Relaxed structures: Cu4Zn5

Films of Cu4Zn5 were cut with (100) or (110) faces. Each has the bulk's composition, and bare surfaces. Indices refer to the conventional cell of the ordered crystal (I4/mmm). On the cubic axes of the simpler crystal in which Cu and Zn aren't told apart, (100) is of the type {110} and (110) is of the type {100}. The in-plane lattice was held at the bulk's, and all atoms relaxed.

Cu4Zn5 (I4/mmm), relaxed in AM05 (SIESTA):
{"group": "I4/mmm", "cell": {"a": 8.109, "c": 3.357}, "sites": [["Cu", "8h", 0.1669, 0.1669, 0.5], ["Zn", "2a", 0, 0, 0], ["Zn", "8i", 0, 0.3288, 0]]}

The (100) surface of Cu4Zn5 (I4/mmm), 7.9 Å film, relaxed in r2SCAN (VASP):
18
Lattice="3.4409 0 0 0 8.1478 0 0 0 19.6713" pbc="T T F"
Zn 0 0 6.414
Cu 0 2.719 6.591
Cu 0 5.429 6.591
Zn 1.72 1.372 7.73
Zn 1.72 6.776 7.73
Zn 1.72 4.074 7.753
Zn 0 0 9.247
Cu 0 2.687 9.188
Cu 0 5.461 9.188
Zn 1.72 4.074 10.424
Cu 1.72 1.387 10.483
Cu 1.72 6.761 10.483
Zn 0 0 11.919
Zn 0 2.702 11.941
Zn 0 5.446 11.941
Cu 1.72 1.355 13.08
Cu 1.72 6.793 13.08
Zn 1.72 4.074 13.257

The (100) surface of Cu4Zn5 (I4/mmm), 7.9 Å film, relaxed in PBEsol (GPAW):
18
Lattice="3.4614 0 0 0 8.0722 0 0 0 19.6713" pbc="T T F"
Zn 0 0 6.431
Cu 0 2.688 6.613
Cu 0 5.384 6.613
Zn 1.731 1.355 7.75
Zn 1.731 4.036 7.758
Zn 1.731 6.718 7.75
Cu 0 2.666 9.193
Cu 0 5.406 9.193
Zn 0 0 9.254
Zn 1.731 4.036 10.417
Cu 1.731 1.37 10.478
Cu 1.731 6.703 10.478
Zn 0 0 11.913
Zn 0 2.681 11.921
Zn 0 5.391 11.921
Cu 1.731 1.348 13.058
Cu 1.731 6.724 13.058
Zn 1.731 4.036 13.241

The (100) surface of Cu4Zn5 (I4/mmm), 7.9 Å film, relaxed in AM05 (SIESTA):
18
Lattice="3.3574 0 0 0 8.1085 0 0 0 19.6713" pbc="T T F"
Zn 0 0 6.401
Cu 0 2.705 6.561
Cu 0 5.404 6.561
Zn 1.679 1.356 7.767
Zn 1.679 4.054 7.79
Zn 1.679 6.753 7.767
Zn 0 0 9.226
Cu 0 2.679 9.181
Cu 0 5.43 9.181
Zn 1.679 4.054 10.445
Cu 1.679 1.376 10.491
Cu 1.679 6.733 10.491
Zn 0 0 11.881
Zn 0 2.698 11.905
Zn 0 5.41 11.905
Cu 1.679 1.349 13.111
Cu 1.679 6.759 13.111
Zn 1.679 4.054 13.27

The (110) surface of Cu4Zn5 (I4/mmm), 11.2 Å film, relaxed in r2SCAN (VASP):
18
Lattice="6.0112 0.1348 0 -1.0582 3.2742 0 0 0 22.3139" pbc="T T F"
Zn 3.689 1.192 6.408
Zn 1.264 2.217 6.408
Cu 0 0 6.512
Cu 1.837 0.594 8.3
Zn -0.529 1.637 8.328
Cu 3.116 2.815 8.3
Cu 0 0 10.215
Zn 3.686 1.191 10.17
Zn 1.267 2.218 10.17
Zn 1.797 0.581 12.144
Cu -0.529 1.637 12.099
Zn 3.156 2.828 12.144
Zn 0 0 13.986
Cu 3.645 1.178 14.014
Cu 1.308 2.231 14.014
Cu -0.529 1.637 15.802
Zn 1.794 0.58 15.906
Zn 3.159 2.829 15.906

The (110) surface of Cu4Zn5 (I4/mmm), 11.2 Å film, relaxed in PBEsol (GPAW):
18
Lattice="5.9636 0.1086 0 -1.0645 3.2936 0 0 0 22.3139" pbc="T T F"
Zn 3.651 1.18 6.439
Zn 1.248 2.222 6.439
Cu 0 0 6.539
Cu 1.817 0.587 8.317
Zn -0.532 1.647 8.341
Cu 3.082 2.815 8.317
Cu 0 0 10.216
Zn 3.648 1.179 10.177
Zn 1.251 2.223 10.177
Zn 1.783 0.576 12.137
Cu -0.532 1.647 12.098
Zn 3.116 2.826 12.137
Zn 0 0 13.973
Cu 3.614 1.168 13.997
Cu 1.285 2.234 13.997
Cu -0.532 1.647 15.775
Zn 1.78 0.575 15.875
Zn 3.119 2.827 15.875

The (110) surface of Cu4Zn5 (I4/mmm), 11.2 Å film, relaxed in AM05 (SIESTA):
18
Lattice="5.972 0.166 0 -1.0325 3.1947 0 0 0 22.3139" pbc="T T F"
Zn 3.665 1.185 6.39
Zn 1.275 2.176 6.39
Cu 0 0 6.472
Cu 1.826 0.59 8.297
Zn -0.516 1.597 8.324
Cu 3.113 2.77 8.297
Cu 0 0 10.211
Zn 3.659 1.183 10.178
Zn 1.28 2.178 10.178
Zn 1.796 0.581 12.136
Cu -0.516 1.597 12.102
Zn 3.143 2.78 12.136
Zn 0 0 13.989
Cu 3.63 1.173 14.017
Cu 1.31 2.188 14.017
Cu -0.516 1.597 15.842
Zn 1.791 0.579 15.924
Zn 3.149 2.782 15.924
